Relaxed structures: LiCo2O4

One point defect at a time was put into LiCo2O4: Co-on-Li antisite; O vacancy; Li-on-Co antisite. The perfect cell has 28 atoms. Its lattice was held, and the atoms relaxed.

LiCo2O4 (Fd-3m), spin-polarized, relaxed in r2SCAN:
{"group": "Fd-3m", "origin": 2, "cell": {"a": 7.925}, "sites": [["Co", "16c", 0, 0, 0], ["Li", "8b", 0.125, 0.125, 0.625], ["O", "32e", 0.0135, 0.0135, 0.2365]]}

LiCo2O4 (Fd-3m), spin-polarized, relaxed in PBEsol:
{"group": "Fd-3m", "origin": 2, "cell": {"a": 7.931}, "sites": [["Co", "16c", 0, 0, 0], ["Li", "8b", 0.125, 0.125, 0.625], ["O", "32e", 0.0142, 0.0142, 0.2358]]}

LiCo2O4 (Fd-3m), spin-polarized, relaxed in r2SCAN+rVV10:
{"group": "Fd-3m", "origin": 2, "cell": {"a": 7.901}, "sites": [["Co", "16c", 0, 0, 0], ["Li", "8b", 0.125, 0.125, 0.625], ["O", "32e", 0.0131, 0.0131, 0.2369]]}

A neutral Co-on-Li antisite in LiCo2O4 (Fd-3m), 28-atom cell, spin-polarized, relaxed in r2SCAN:
{"group": "P-4m2", "cell": {"a": 5.604, "c": 7.925}, "sites": [["Co", "1b", 0.5, 0.5, 0], ["Co", "4j", 0, 0.2463, 0.1249], ["Co", "4k", 0.2505, 0.5, 0.3769], ["Li", "1d", 0, 0, 0.5], ["Li", "2g", 0, 0.5, 0.7466], ["O", "4j", 0, 0.224, 0.8876], ["O", "4j", 0, 0.2775, 0.361], ["O", "4k", 0.2252, 0.5, 0.137], ["O", "4k", 0.2761, 0.5, 0.6117]]}

A neutral Co-on-Li antisite in LiCo2O4 (Fd-3m), 28-atom cell, spin-polarized, relaxed in PBEsol (doubtful):
{"group": "P-4m2", "cell": {"a": 5.608, "c": 7.931}, "sites": [["Co", "1b", 0.5, 0.5, 0], ["Co", "4j", 0, 0.2477, 0.1244], ["Co", "4k", 0.2506, 0.5, 0.3756], ["Li", "1d", 0, 0, 0.5], ["Li", "2g", 0, 0.5, 0.7461], ["O", "4j", 0, 0.2217, 0.8883], ["O", "4j", 0, 0.2792, 0.3596], ["O", "4k", 0.2271, 0.5, 0.1353], ["O", "4k", 0.2775, 0.5, 0.6102]]}

A neutral Co-on-Li antisite in LiCo2O4 (Fd-3m), 28-atom cell, spin-polarized, relaxed in r2SCAN+rVV10:
{"group": "P-4m2", "cell": {"a": 5.587, "c": 7.901}, "sites": [["Co", "1b", 0.5, 0.5, 0], ["Co", "4j", 0, 0.2461, 0.1251], ["Co", "4k", 0.2502, 0.5, 0.3772], ["Li", "1d", 0, 0, 0.5], ["Li", "2g", 0, 0.5, 0.7467], ["O", "4j", 0, 0.225, 0.8874], ["O", "4j", 0, 0.2765, 0.3616], ["O", "4k", 0.2253, 0.5, 0.137], ["O", "4k", 0.2757, 0.5, 0.6122]]}

A neutral O vacancy in LiCo2O4 (Fd-3m), 28-atom cell, spin-polarized, relaxed in r2SCAN:
27
Lattice="-3.9626 0 3.9626 -3.9626 0 -3.9626 0 -7.9253 0" pbc="T T T"
Li -3.955 -3.962 -3.955
O -3.096 -0.882 -3.096
Co -2.966 -6.927 -2.966
O -2.856 -5.065 -2.856
Co -4.95 -0.991 -2.936
Li -2.139 -2.125 -2.139
Li -5.942 -5.936 -1.979
O -2.836 -6.836 -1.079
O -1.105 -4.981 -1.105
O -5.039 -1.085 -1.077
Co -0.958 -6.913 -0.958
Co -2.965 -4.944 -0.984
Co -4.948 -2.966 -0.986
Co -6.899 -0.991 -0.988
O -4.848 -4.846 -0.886
O -3.078 -3.064 -0.875
Li -3.94 -7.9 0.023
O -0.911 -7.066 0.87
O -3.076 -4.839 0.887
O -4.838 -3.064 0.885
Co -4.946 -4.944 0.997
Co -2.964 -2.985 0.998
O -5.041 -6.836 1.127
O -1.088 -2.856 1.084
O -2.868 -1.111 1.094
O -2.878 -2.856 2.875
O -3.092 -7.066 3.052

A neutral O vacancy in LiCo2O4 (Fd-3m), 28-atom cell, spin-polarized, relaxed in PBEsol:
27
Lattice="-3.9653 0 3.9653 -3.9653 0 -3.9653 0 -7.9307 0" pbc="T T T"
Li -3.954 -3.964 -3.954
O -3.119 -0.891 -3.119
Co -2.971 -6.938 -2.971
Co -4.951 -0.962 -2.975
O -2.854 -5.08 -2.854
Li -2.064 -2.052 -2.064
Li -5.937 -5.936 -1.971
O -2.84 -6.854 -1.104
O -1.097 -5.048 -1.097
O -5.048 -1.106 -1.082
Co -0.963 -6.956 -0.963
Co -2.955 -4.963 -0.982
Co -4.962 -2.953 -0.997
Co -6.94 -0.962 -0.986
O -4.832 -4.835 -0.866
O -3.085 -3.083 -0.877
Li -3.956 -7.909 0.009
O -0.895 -7.067 0.866
O -3.076 -4.841 0.889
O -4.842 -3.083 0.88
Co -4.947 -4.963 1.01
Co -2.975 -2.973 0.991
O -5.07 -6.854 1.125
O -1.105 -2.84 1.082
O -2.872 -1.094 1.094
O -2.883 -2.84 2.861
O -3.099 -7.067 3.071

A neutral O vacancy in LiCo2O4 (Fd-3m), 28-atom cell, spin-polarized, relaxed in r2SCAN+rVV10:
27
Lattice="-3.9506 0 3.9506 -3.9506 0 -3.9506 0 -7.9012 0" pbc="T T T"
Li -3.938 -3.95 -3.938
O -3.088 -0.885 -3.088
Co -2.958 -6.908 -2.958
O -2.85 -5.049 -2.85
Co -4.939 -0.989 -2.937
Li -2.106 -2.089 -2.106
Li -5.922 -5.917 -1.971
O -2.829 -6.82 -1.073
O -1.093 -4.974 -1.093
O -5.027 -1.08 -1.077
Co -0.952 -6.897 -0.952
Co -2.953 -4.929 -0.98
Co -4.936 -2.957 -0.985
Co -6.888 -0.989 -0.989
O -4.833 -4.831 -0.883
O -3.069 -3.052 -0.881
Li -3.934 -7.876 0.017
O -0.91 -7.042 0.873
O -3.06 -4.833 0.89
O -4.832 -3.052 0.881
Co -4.931 -4.929 0.997
Co -2.96 -2.977 0.99
O -5.024 -6.82 1.122
O -1.086 -2.852 1.078
O -2.869 -1.104 1.081
O -2.873 -2.852 2.865
O -3.077 -7.042 3.04

A neutral Li-on-Co antisite in LiCo2O4 (Fd-3m), 28-atom cell, spin-polarized, relaxed in r2SCAN:
{"group": "P2/m", "cell": {"a": 5.604, "b": 5.604, "c": 7.925, "beta": 90.0}, "sites": [["Co", "1b", 0, 0.5, 0], ["Co", "1c", 0, 0, 0.5], ["Co", "1e", 0.5, 0.5, 0], ["Co", "4o", 0.2482, 0.2463, 0.2518], ["Li", "1g", 0.5, 0, 0.5], ["Li", "2m", 0.2543, 0, 0.8788], ["Li", "2n", 0.2502, 0.5, 0.6224], ["O", "2m", 0.0178, 0, 0.2621], ["O", "2m", 0.4549, 0, 0.2404], ["O", "2n", 0.0276, 0.5, 0.2363], ["O", "2n", 0.4733, 0.5, 0.2369], ["O", "4o", 0.2308, 0.2306, 0.4773], ["O", "4o", 0.247, 0.2797, 0.0142]]}

A neutral Li-on-Co antisite in LiCo2O4 (Fd-3m), 28-atom cell, spin-polarized, relaxed in PBEsol:
{"group": "P2/m", "cell": {"a": 5.608, "b": 5.608, "c": 7.931, "beta": 90.0}, "sites": [["Co", "1b", 0, 0.5, 0], ["Co", "1c", 0, 0, 0.5], ["Co", "1e", 0.5, 0.5, 0], ["Co", "4o", 0.2492, 0.246, 0.2516], ["Li", "1g", 0.5, 0, 0.5], ["Li", "2m", 0.2547, 0, 0.8789], ["Li", "2n", 0.2474, 0.5, 0.622], ["O", "2m", 0.0211, 0, 0.2626], ["O", "2m", 0.4572, 0, 0.2401], ["O", "2n", 0.0289, 0.5, 0.2332], ["O", "2n", 0.4704, 0.5, 0.2358], ["O", "4o", 0.2294, 0.2321, 0.4771], ["O", "4o", 0.2485, 0.2816, 0.0131]]}

A neutral Li-on-Co antisite in LiCo2O4 (Fd-3m), 28-atom cell, spin-polarized, relaxed in r2SCAN+rVV10:
{"group": "P2/m", "cell": {"a": 5.587, "b": 5.587, "c": 7.901, "beta": 90.0}, "sites": [["Co", "1b", 0, 0.5, 0], ["Co", "1c", 0, 0, 0.5], ["Co", "1e", 0.5, 0.5, 0], ["Co", "4o", 0.2489, 0.2464, 0.2519], ["Li", "1g", 0.5, 0, 0.5], ["Li", "2m", 0.2538, 0, 0.8787], ["Li", "2n", 0.2498, 0.5, 0.6226], ["O", "2m", 0.0179, 0, 0.2618], ["O", "2m", 0.4566, 0, 0.2409], ["O", "2n", 0.0276, 0.5, 0.2367], ["O", "2n", 0.4743, 0.5, 0.2372], ["O", "4o", 0.2314, 0.231, 0.4779], ["O", "4o", 0.2473, 0.2789, 0.014]]}
